Relaxed structures: ScSnO2

One point defect at a time was put into ScSnO2: Sc vacancy; Sn vacancy; Sn interstitial. The perfect cell has 28 atoms. Its lattice was held, and the atoms relaxed.

A neutral Sc vacancy in ScSnO2 (R-3m), 28-atom cell, relaxed in r2SCAN:
{"group": "R-3", "cell": {"a": 8.476, "c": 20.07}, "sites": [["O", "6c", 0, 0, 0.3866], ["O", "18f", 0.0414, 0.8042, 0.2783], ["O", "18f", 0.054, 0.7808, 0.0606], ["Sc", "18f", 0.0521, 0.8081, 0.6663], ["Sn", "3b", 0, 0, 0.5], ["Sn", "18f", 0.0465, 0.8089, 0.1634]]}

A neutral Sc vacancy in ScSnO2 (R-3m), 28-atom cell, relaxed in PBEsol:
{"group": "R-3", "cell": {"a": 8.438, "c": 20.026}, "sites": [["O", "6c", 0, 0, 0.3864], ["O", "18f", 0.0413, 0.237, 0.2786], ["O", "18f", 0.0543, 0.2736, 0.0604], ["Sc", "18f", 0.0518, 0.2437, 0.6662], ["Sn", "3b", 0, 0, 0.5], ["Sn", "18f", 0.0467, 0.2376, 0.1636]]}

A neutral Sn vacancy in ScSnO2 (R-3m), 28-atom cell, relaxed in r2SCAN:
{"group": "R-3", "cell": {"a": 8.476, "c": 20.07}, "sites": [["O", "6c", 0, 0, 0.1195], ["O", "18f", 0.0488, 0.8115, 0.5535], ["O", "18f", 0.0497, 0.809, 0.7791], ["Sc", "3b", 0, 0, 0.5], ["Sc", "18f", 0.0481, 0.8141, 0.1659], ["Sn", "18f", 0.0753, 0.8224, 0.6664]]}

A neutral Sn vacancy in ScSnO2 (R-3m), 28-atom cell, relaxed in PBEsol:
{"group": "R-3", "cell": {"a": 8.438, "c": 20.026}, "sites": [["O", "6c", 0, 0, 0.3809], ["O", "18f", 0.0482, 0.2372, 0.0533], ["O", "18f", 0.0493, 0.2403, 0.2794], ["Sc", "3a", 0, 0, 0], ["Sc", "18f", 0.0481, 0.2339, 0.6657], ["Sn", "18f", 0.0722, 0.2515, 0.1664]]}

A neutral Sn interstitial in ScSnO2 (R-3m), 28-atom cell, relaxed in r2SCAN:
29
Lattice="-1.6019 4.6243 -6.6901 -3.2038 -3.6994 -6.6901 -4.8057 0.9249 6.6901" pbc="T T T"
O -3.165 -0.015 -7.857
O -6.471 -0.009 -7.842
O -4.825 2.759 -7.76
Sc -4.801 -0.996 -7.043
Sc -6.425 1.797 -6.785
Sc -3.234 1.794 -6.741
Sc -1.668 4.573 -6.668
O -3.234 -1.852 -5.807
O -4.888 0.75 -5.806
O -8.038 0.898 -5.736
O -3.249 3.642 -5.657
Sn -5.639 -0.504 -4.111
Sn -2.972 4.046 -3.451
Sn -3.13 -1.722 -3.4
Sn -8.143 0.716 -3.437
Sn -1.617 0.834 -3.448
Sn -6.701 3.247 -3.443
Sn -4.358 1.637 -3.044
O -6.484 -1.959 -1.113
O -1.644 0.79 -1.094
O -4.76 0.938 -1.074
O -6.475 3.643 -1.04
Sc -6.446 -0.045 -0.077
Sc -3.218 -0.044 0.012
Sc -4.857 2.782 -0.024
O -3.136 1.931 0.906
O -4.87 -0.988 0.974
O -6.433 1.779 0.967
Sn -3.676 1.02 3.637

A neutral Sn interstitial in ScSnO2 (R-3m), 28-atom cell, relaxed in PBEsol:
29
Lattice="-1.5946 4.6033 -6.6754 -3.1893 -3.6827 -6.6754 -4.7839 0.9207 6.6754" pbc="T T T"
O -6.449 -0.015 -7.826
O -3.147 -0.014 -7.834
O -4.806 2.746 -7.742
Sc -4.782 -0.995 -7.036
Sc -6.397 1.789 -6.77
Sc -3.218 1.789 -6.733
Sc -1.659 4.556 -6.65
O -3.236 -1.841 -5.791
O -4.858 0.755 -5.8
O -7.997 0.893 -5.724
O -3.235 3.62 -5.654
Sn -5.605 -0.503 -4.12
Sn -2.953 4.026 -3.456
Sn -3.118 -1.716 -3.375
Sn -8.096 0.709 -3.42
Sn -1.607 0.834 -3.448
Sn -6.668 3.235 -3.445
Sn -4.335 1.628 -3.025
O -6.451 -1.934 -1.095
O -1.636 0.783 -1.094
O -4.752 0.92 -1.06
O -6.44 3.635 -1.045
Sc -6.421 -0.044 -0.064
Sc -3.206 -0.044 0.012
Sc -4.838 2.769 -0.028
O -3.128 1.908 0.899
O -4.845 -0.983 0.972
O -6.408 1.78 0.96
Sn -3.658 1.019 3.64
